Computed properties of KNiFeAs2 (I-4m2)

The starting structure is that of KFe2As2 (I4/mmm), with 1/2 of the Fe replaced by Ni in one ordered arrangement.

The geometry is from PBE (GPAW, 600 eV cutoff) under symmetry constraints. Values from the machine-learned potential MACE-MPA-0 follow a separate relaxation.

Computing times, on virtual CPUs of a shared server
Method | k-points | One run
PBE (GPAW) | 9×9×9 | 9.4 min on 2 CPUs
MACE-MPA-0 | n/a | under 1 s on 1 CPU
One run is the wall time to compute the 5-atom cell from scratch, at fixed geometry with those k-points, plus any analysis of its bands, orbitals and charges, which differs between methods.

The density of states is a broadened average over interpolated bands, and can be 20% or more from the value at the Fermi level itself. The orbitals' densities at the program's own Fermi level add up to more than the PBE density of states. Two such values in three are over 10% too low, and some by half. The properties listed below are for a state with no moment on Fe or Ni.

data_KNiFeAs2
_symmetry_space_group_name_H-M 'I-4m2'
_symmetry_Int_Tables_number 119
_cell_length_a 3.803
_cell_length_b 3.803
_cell_length_c 13.841
_cell_angle_alpha 90
_cell_angle_beta 90
_cell_angle_gamma 90
loop_
_atom_site_label
_atom_site_fract_x
_atom_site_fract_y
_atom_site_fract_z
K1 0 0 0
Fe1 0.5 0 0.25
Ni1 0 0.5 0.25
As1 0 0 0.3479

Property | PBE | MACE-MPA-0
Formation energy (eV/atom) | −0.365 | −0.348
Volume per atom (Å³) | 20.02 | 19.88
Bulk modulus (GPa) | n/a | 42
Density of states at E_F (states/eV per atom) | 0.50 | n/a

It has no band gap in PBE, and the states at the Fermi level are mainly Fe d and Ni d.

At 0 K, MACE-MPA-0 finds no imaginary vibration in a supercell of 20 atoms.